Crystal record: Ba2SrY3Ag3In3 (Imm2)

This crystal was modelled from SrYAgIn (F-43m) by replacing 66.7% of the Sr by Ba in an ordered pattern.

Method
We optimised the atoms and lattice with plane-wave PBEsol in our DFT code, keeping the symmetry. We then ran r2SCAN (VASP) on the result. For comparison we relaxed it with the machine-learned potential PET-OMAD-S.

Computing times, on virtual CPUs of a shared AMD EPYC server
Method | k-points | One run
PBEsol (our DFT code) | 9×9×9 | 3.5 min on 2 CPUs
r2SCAN (VASP) | 9×9×9 | not given
PET-OMAD-S | n/a | under 1 s on 1 CPU
One run is the wall time to compute the 12-atom cell from scratch, at fixed geometry with those k-points, plus any analysis of its bands, orbitals and charges, which differs between methods.

The density of states is a broadened average over interpolated bands, and can be 20% or more from the value at the Fermi level itself.

Structure
The crystal is orthorhombic, Imm2 (No. 44), with a = 5.443 Å, b = 16.311 Å, c = 7.643 Å. Its sites are Ba 4d (0, 0.1640, 0.999); Sr 2b (0, 1/2, 0.001); Y 4d (0, 0.1693, 0.498), 2b (1/2, 0, 0.005); Ag 4d (0, 0.3385, 0.764), 2a (0, 0, 0.720); In 2a (0, 0, 0.267), 4d (0, 0.3369, 0.242).

Stability
At 0 K, PET-OMAD-S finds a vibration that is very soft or unstable.

Properties
Formation energy (eV/atom): PBEsol gives −0.264, PET-OMAD-S gives −0.245
Volume per atom (Å³): PBEsol gives 28.27, PET-OMAD-S gives 28.44
Density of states within 0.4 eV of E_F (states/eV per atom): PBEsol gives 0.72, r2SCAN gives 0.63

It has no band gap in PBEsol, and the states at the Fermi level are mainly In p and Y d.